Relaxed structures: TaCu2Zn3

In TaCu2Zn3, every Zn atom was replaced by Al or Ga. Each began in the structure of TaCu2Zn3, and the atoms and the lattice relaxed within its symmetry.

TaCu2Zn3 (P4/mmm), relaxed in PBEsol (our DFT code):
{"group": "P4/mmm", "cell": {"a": 2.835, "c": 9.959}, "sites": [["Cu", "2g", 0, 0, 0.3462], ["Ta", "1a", 0, 0, 0], ["Zn", "1d", 0.5, 0.5, 0.5], ["Zn", "2h", 0.5, 0.5, 0.1942]]}

TaCu2Zn3 (P4/mmm), relaxed in vdW-DF2 (VASP):
{"group": "P4/mmm", "cell": {"a": 2.943, "c": 10.63}, "sites": [["Cu", "2g", 0, 0, 0.3436], ["Ta", "1a", 0, 0, 0], ["Zn", "1d", 0.5, 0.5, 0.5], ["Zn", "2h", 0.5, 0.5, 0.1885]]}

TaCu2Al3 (P4/mmm), relaxed in PBEsol (our DFT code):
{"group": "P4/mmm", "cell": {"a": 2.868, "c": 10.216}, "sites": [["Al", "1d", 0.5, 0.5, 0.5], ["Al", "2h", 0.5, 0.5, 0.1954], ["Cu", "2g", 0, 0, 0.3507], ["Ta", "1a", 0, 0, 0]]}

TaCu2Al3 (P4/mmm), relaxed in vdW-DF2 (VASP):
{"group": "P4/mmm", "cell": {"a": 2.929, "c": 10.644}, "sites": [["Al", "1d", 0.5, 0.5, 0.5], ["Al", "2h", 0.5, 0.5, 0.1913], ["Cu", "2g", 0, 0, 0.3481], ["Ta", "1a", 0, 0, 0]]}

TaCu2Ga3 (P4/mmm), relaxed in PBEsol (our DFT code):
{"group": "P4/mmm", "cell": {"a": 2.739, "c": 11.386}, "sites": [["Cu", "2g", 0, 0, 0.3394], ["Ga", "1d", 0.5, 0.5, 0.5], ["Ga", "2h", 0.5, 0.5, 0.1836], ["Ta", "1a", 0, 0, 0]]}

TaCu2Ga3 (P4/mmm), relaxed in vdW-DF2 (VASP):
{"group": "P4/mmm", "cell": {"a": 2.854, "c": 12.441}, "sites": [["Cu", "2g", 0, 0, 0.322], ["Ga", "1d", 0.5, 0.5, 0.5], ["Ga", "2h", 0.5, 0.5, 0.174], ["Ta", "1a", 0, 0, 0]]}

TaCu2Al3 (P4/mmm), held on the lattice of TaCu2Zn3, relaxed in r2SCAN (our DFT code):
{"group": "P4/mmm", "cell": {"a": 2.858, "c": 9.93}, "sites": [["Al", "1d", 0.5, 0.5, 0.5], ["Al", "2h", 0.5, 0.5, 0.1979], ["Cu", "2g", 0, 0, 0.3519], ["Ta", "1a", 0, 0, 0]]}

TaCu2Al3 (P4/mmm), held on the lattice of TaCu2Zn3, relaxed in PBEsol (our DFT code):
{"group": "P4/mmm", "cell": {"a": 2.835, "c": 9.959}, "sites": [["Al", "1d", 0.5, 0.5, 0.5], ["Al", "2h", 0.5, 0.5, 0.1967], ["Cu", "2g", 0, 0, 0.3511], ["Ta", "1a", 0, 0, 0]]}

TaCu2Al3 (P4/mmm), held on the lattice of TaCu2Zn3, relaxed in vdW-DF2 (VASP):
{"group": "P4/mmm", "cell": {"a": 2.943, "c": 10.633}, "sites": [["Al", "1d", 0.5, 0.5, 0.5], ["Al", "2h", 0.5, 0.5, 0.1913], ["Cu", "2g", 0, 0, 0.3482], ["Ta", "1a", 0, 0, 0]]}
